Relaxed structures: La2Pd4BiSb3

In La2Pd4BiSb3, one Pd atom in 16 (site 2 of 3) was replaced by Cu or Au. All runs used one cell of 40 atoms, in which the atoms and the lattice relaxed.

La2Pd4BiSb3 (P-4m2), relaxed in r2SCAN:
{"group": "P-4m2", "cell": {"a": 4.68, "c": 10.707}, "sites": [["Bi", "1c", 0.5, 0.5, 0.5], ["La", "2g", 0, 0.5, 0.2329], ["Pd", "1a", 0, 0, 0], ["Pd", "1b", 0.5, 0.5, 0], ["Pd", "2g", 0, 0.5, 0.6332], ["Sb", "1d", 0, 0, 0.5], ["Sb", "2g", 0, 0.5, 0.8749]]}

La2Pd4BiSb3 (P-4m2), relaxed in PBEsol:
{"group": "P-4m2", "cell": {"a": 4.623, "c": 10.648}, "sites": [["Bi", "1c", 0.5, 0.5, 0.5], ["La", "2g", 0, 0.5, 0.2339], ["Pd", "1a", 0, 0, 0], ["Pd", "1b", 0.5, 0.5, 0], ["Pd", "2g", 0, 0.5, 0.6344], ["Sb", "1d", 0, 0, 0.5], ["Sb", "2g", 0, 0.5, 0.875]]}

Cu substituting for Pd (site 2 of 3) in La2Pd4BiSb3 (P-4m2), 1 in 16, relaxed in r2SCAN:
{"group": "I-4m2", "cell": {"a": 9.31, "c": 21.584}, "sites": [["Bi", "2c", 0, 0.5, 0.25], ["Bi", "2d", 0, 0.5, 0.75], ["Bi", "4e", 0, 0, 0.25], ["Cu", "2a", 0, 0, 0], ["La", "8i", 0, 0.2504, 0.884], ["La", "8i", 0, 0.2507, 0.3844], ["Pd", "2b", 0, 0, 0.5], ["Pd", "4f", 0, 0.5, 0.5], ["Pd", "8g", 0.2496, 0.2496, 0.5], ["Pd", "8i", 0, 0.2497, 0.1822], ["Pd", "8i", 0, 0.2499, 0.6827], ["Sb", "8h", 0.2497, 0.2503, 0.25], ["Sb", "8i", 0, 0.2456, 0.062], ["Sb", "8i", 0, 0.2497, 0.5628]]}

Cu substituting for Pd (site 2 of 3) in La2Pd4BiSb3 (P-4m2), 1 in 16, relaxed in PBEsol:
{"group": "I-4m2", "cell": {"a": 9.207, "c": 21.413}, "sites": [["Bi", "2c", 0, 0.5, 0.25], ["Bi", "2d", 0, 0.5, 0.75], ["Bi", "4e", 0, 0, 0.2499], ["Cu", "2a", 0, 0, 0], ["La", "8i", 0, 0.2502, 0.8835], ["La", "8i", 0, 0.2506, 0.3838], ["Pd", "2b", 0, 0, 0.5], ["Pd", "4f", 0, 0.5, 0.0001], ["Pd", "8g", 0.2495, 0.2495, 0.5], ["Pd", "8i", 0, 0.2498, 0.6824], ["Pd", "8i", 0, 0.2498, 0.1817], ["Sb", "8h", 0.2496, 0.2504, 0.25], ["Sb", "8i", 0, 0.2457, 0.0619], ["Sb", "8i", 0, 0.2497, 0.5628]]}

Au substituting for Pd (site 2 of 3) in La2Pd4BiSb3 (P-4m2), 1 in 16, relaxed in r2SCAN:
{"group": "I-4m2", "cell": {"a": 9.362, "c": 21.497}, "sites": [["Au", "2a", 0, 0, 0], ["Bi", "2c", 0, 0.5, 0.25], ["Bi", "2d", 0, 0.5, 0.75], ["Bi", "4e", 0, 0, 0.2498], ["La", "8i", 0, 0.2484, 0.3834], ["La", "8i", 0, 0.2505, 0.8832], ["Pd", "2b", 0, 0, 0.5], ["Pd", "4f", 0, 0.5, 0.5024], ["Pd", "8g", 0.2477, 0.2477, 0.5], ["Pd", "8i", 0, 0.2496, 0.1834], ["Pd", "8i", 0, 0.2498, 0.6837], ["Sb", "8h", 0.2499, 0.2501, 0.25], ["Sb", "8i", 0, 0.2491, 0.5632], ["Sb", "8i", 0, 0.256, 0.0633]]}

Au substituting for Pd (site 2 of 3) in La2Pd4BiSb3 (P-4m2), 1 in 16, relaxed in PBEsol:
{"group": "I-4m2", "cell": {"a": 9.256, "c": 21.341}, "sites": [["Au", "2a", 0, 0, 0], ["Bi", "2c", 0, 0.5, 0.25], ["Bi", "2d", 0, 0.5, 0.75], ["Bi", "4e", 0, 0, 0.2498], ["La", "8i", 0, 0.2483, 0.3828], ["La", "8i", 0, 0.2505, 0.8826], ["Pd", "2b", 0, 0, 0.5], ["Pd", "4f", 0, 0.5, 0.5023], ["Pd", "8g", 0.2483, 0.2483, 0.5], ["Pd", "8i", 0, 0.2497, 0.1831], ["Pd", "8i", 0, 0.2498, 0.6832], ["Sb", "8h", 0.25, 0.25, 0.25], ["Sb", "8i", 0, 0.249, 0.5631], ["Sb", "8i", 0, 0.2563, 0.0633]]}
